Relaxed structures: SrSnSeTe

In SrSnSeTe, one Sr atom in 8 was replaced by Ag or La. All runs used one cell of 32 atoms, in which the atoms and the lattice relaxed.

SrSnSeTe (Pmm2), relaxed in r2SCAN:
{"group": "Pmm2", "cell": {"a": 4.47, "b": 6.365, "c": 4.764}, "sites": [["Se", "1a", 0, 0, 0.053], ["Sn", "1c", 0.5, 0, 0.4228], ["Sr", "1b", 0, 0.5, 0.0003], ["Te", "1d", 0.5, 0.5, 0.4968]]}

SrSnSeTe (Pmm2), relaxed in PBEsol:
{"group": "Pmm2", "cell": {"a": 4.43, "b": 6.28, "c": 4.637}, "sites": [["Se", "1b", 0, 0.5, 0.0401], ["Sn", "1d", 0.5, 0.5, 0.4278], ["Sr", "1a", 0, 0, 0.0039], ["Te", "1c", 0.5, 0, 0.5011]]}

Ag substituting for Sr in SrSnSeTe (Pmm2), 1 in 8, relaxed in r2SCAN:
32
Lattice="-8.8982 6.2843 0.0308 8.8982 6.2843 0.0308 0 -6.3304 -9.5963" pbc="T T T"
Sr -4.5 -0.009 -9.502
Sr 0 -0.011 -9.545
Sr 4.5 -0.009 -9.502
Se 0 -3.126 -9.419
Se -4.458 3.135 -9.296
Se 0 3.128 -9.258
Se 4.458 3.135 -9.296
Sn -2.127 -3.209 -7.661
Sn 2.127 -3.209 -7.661
Sn -2.232 3.196 -7.548
Sn 2.232 3.196 -7.548
Te -2.215 -0.028 -7.145
Te 2.215 -0.028 -7.145
Te -2.155 6.26 -7.136
Te 2.155 6.26 -7.136
Sr 0 0.011 -4.716
Sr -4.431 6.271 -4.739
Sr 0 6.296 -4.694
Sr 4.43 6.271 -4.739
Se -4.411 3.12 -4.465
Se 4.411 3.12 -4.465
Se 0 9.425 -4.465
Se 0 3.14 -4.45
Sn -6.641 3.103 -2.741
Sn -2.193 3.087 -2.667
Sn 2.193 3.087 -2.667
Sn 6.641 3.103 -2.741
Te -2.234 0.072 -2.355
Te 2.234 0.072 -2.355
Te -2.249 6.362 -2.321
Te 2.249 6.362 -2.321
Ag 0 11.792 -0.861

Ag substituting for Sr in SrSnSeTe (Pmm2), 1 in 8, relaxed in PBEsol:
32
Lattice="-8.8243 6.1992 0.0099 8.8243 6.1992 0.0099 0 -6.2142 -9.2938" pbc="T T T"
Sr 0 0.007 -9.251
Se 0 -3.076 -9.24
Sr -4.444 0.01 -9.183
Sr 4.444 0.01 -9.183
Se -4.423 3.111 -9.121
Se 4.423 3.111 -9.121
Se 0 3.09 -9.004
Sn -2.109 -3.143 -7.433
Sn 2.109 -3.143 -7.433
Sn -2.236 3.163 -7.291
Sn 2.236 3.163 -7.291
Te -2.097 6.215 -6.964
Te 2.097 6.215 -6.964
Te -2.175 0.007 -6.905
Te 2.175 0.007 -6.905
Sr -4.382 6.2 -4.625
Sr 0 6.233 -4.557
Sr 4.382 6.2 -4.625
Sr 0 0.028 -4.531
Se -4.36 3.1 -4.399
Se 0 3.127 -4.371
Se 4.36 3.1 -4.399
Se 0 9.328 -4.405
Sn -6.573 3.131 -2.65
Sn 6.573 3.131 -2.65
Sn -2.169 3.113 -2.559
Sn 2.169 3.113 -2.559
Te -2.239 6.236 -2.252
Te 2.239 6.236 -2.252
Te -6.597 6.236 -2.235
Te 6.597 6.236 -2.235
Ag 0 11.597 -0.87

La substituting for Sr in SrSnSeTe (Pmm2), 1 in 8, relaxed in r2SCAN:
{"group": "Fmm2", "cell": {"a": 12.726, "b": 17.958, "c": 18.88}, "sites": [["La", "4a", 0, 0, 0.0012], ["Se", "8b", 0.25, 0.25, 0.0146], ["Se", "8b", 0.25, 0.25, 0.2605], ["Se", "8d", 0.243, 0, 0.0135], ["Se", "8d", 0.2497, 0, 0.2613], ["Sn", "16e", 0.2484, 0.1246, 0.3554], ["Sn", "16e", 0.2496, 0.1267, 0.6092], ["Sr", "4a", 0, 0, 0.2498], ["Sr", "4a", 0, 0, 0.4991], ["Sr", "4a", 0, 0, 0.7494], ["Sr", "8c", 0, 0.2489, 0.4994], ["Sr", "8c", 0, 0.2492, 0.7497], ["Te", "8c", 0, 0.123, 0.8763], ["Te", "8c", 0, 0.1239, 0.1221], ["Te", "8c", 0, 0.1247, 0.6235], ["Te", "8c", 0, 0.1253, 0.373]]}

La substituting for Sr in SrSnSeTe (Pmm2), 1 in 8, relaxed in PBEsol:
{"group": "Fmm2", "cell": {"a": 12.555, "b": 17.759, "c": 18.398}, "sites": [["La", "4a", 0, 0, 0.0015], ["Se", "8b", 0.25, 0.25, 0.0115], ["Se", "8b", 0.25, 0.25, 0.2565], ["Se", "8d", 0.243, 0, 0.0103], ["Se", "8d", 0.2498, 0, 0.2579], ["Sn", "16e", 0.2488, 0.1246, 0.3567], ["Sn", "16e", 0.2497, 0.1269, 0.6114], ["Sr", "4a", 0, 0, 0.2506], ["Sr", "4a", 0, 0, 0.4999], ["Sr", "4a", 0, 0, 0.7502], ["Sr", "8c", 0, 0.2492, 0.5003], ["Sr", "8c", 0, 0.2494, 0.7503], ["Te", "8c", 0, 0.1233, 0.8769], ["Te", "8c", 0, 0.1239, 0.1233], ["Te", "8c", 0, 0.1248, 0.6245], ["Te", "8c", 0, 0.1253, 0.3742]]}
